Tetragonal K2ScH5 from first principles

K2ScH5 was derived from Cs2AlF5 (P4/mmm) by replacing F by H, then replacing Cs by K, then replacing Al by Sc.

Method
Structure relaxed by r2SCAN in our DFT code. Also run on that structure: the hybrid HSE06 (our DFT code). Relaxed separately: PBEsol (our DFT code).

Computing times, on virtual CPUs of a shared AMD EPYC server
Method | k-points | One run
r2SCAN (our DFT code) | 4×4×7 | 24 s on 1 CPU
PBEsol (our DFT code) | 4×4×7 | 17 s on 1 CPU
DD-RSH-CAM (VASP) | 3×3×4 | not given
HSE06 (our DFT code) | 3×3×4 | 29 s on 1 CPU
RPA@r2SCAN (VASP) | n/a | not given
HSE06+BSE (VASP) | 4×4×7 | not given
One run is the wall time to compute the 8-atom cell from scratch, at fixed geometry with those k-points, plus any analysis of its bands, orbitals and charges, which differs between methods. One run of DD-RSH-CAM (VASP) leaves out the run for its permittivity. Semilocal runs correct the energies, forces and stresses of HSE06 (our DFT code) for a coarse k-mesh, and a single run's time leaves them out. The time of a method with +BSE in its name includes its semilocal bands and screening, but not the run whose gap it borrows. The RPA's time for a cell covers about twenty starts of its program, on the primitive cell and several k-meshes, which count as one run.

A machine-learned potential finds that this structure, once disturbed, distorts and gains at least 20 meV per atom. The HSE06 k-mesh is coarse, which can put its gap about 0.05 eV off.

Structure
data_K2ScH5
_symmetry_space_group_name_H-M 'P4/mmm'
_symmetry_Int_Tables_number 123
_cell_length_a 6.336
_cell_length_b 6.336
_cell_length_c 3.889
_cell_angle_alpha 90
_cell_angle_beta 90
_cell_angle_gamma 90
loop_
_atom_site_label
_atom_site_fract_x
_atom_site_fract_y
_atom_site_fract_z
H1 0 0 0.5
H2 0.2199 0.2199 0
Sc1 0 0 0
K1 0 0.5 0.5

Sc has 6 H at 1.94 to 1.97 Å.

Stability
At 0 K, r2SCAN finds no imaginary vibration at the zone centre, though PBEsol finds it unstable, with imaginary vibration at the zone centre (down to 191i cm⁻¹). The RPA's numerical error is about 5 meV per atom in a crystal with a clear gap and 15 in one without, or at times three times that, so it doesn't resolve smaller differences. In RPA@r2SCAN (VASP), at the r2SCAN geometry, this crystal's formation energy from the elements is −0.333 eV/atom.

Properties
Property | r2SCAN | HSE06 | PBEsol
Band gap (eV) | 2.72 | 3.65 | 2.05
Formation energy (eV/atom) | −0.342 | n/a | −0.252
Volume per atom (Å³) | 19.51 | n/a | 19.04
Mean static permittivity | 10.2 | n/a | n/a
Bulk modulus (GPa) | n/a | n/a | 15
Harmonic-mean hole mass (m_e) | 2.62 | 2.50 | 2.59

In r2SCAN the gap is nearly direct; the valence edge is mainly H s; the conduction edge is mainly Sc d. The hybrid DD-RSH-CAM in the program VASP disagrees on the band gap, giving 5.85 eV. Local-orbital LDA in the program CP2K disagrees on the volume per atom, giving 17.51 Å³. Excitons were added by the Bethe-Salpeter equation (HSE06+BSE, in VASP), on r2SCAN bands moved rigidly to the gap of HSE06. In tests, such excitons' binding energies lay 10 to 90% above those of published calculations. The ions are held still. In a polar crystal their screening weakens the real binding, at times severalfold if it is well under 1 eV. HSE06's gap is often 1 to 3 eV too narrow in a wide-gap crystal, and about 1 eV in a thin film, which puts the excitons too low by as much, and an index up to 15% too high. In HSE06+BSE, the lowest direct exciton's binding energy is 1.89 eV and the lowest bright exciton's energy is 1.90 eV. The binding energy counts from the smallest direct gap, and that exciton is dark or weak.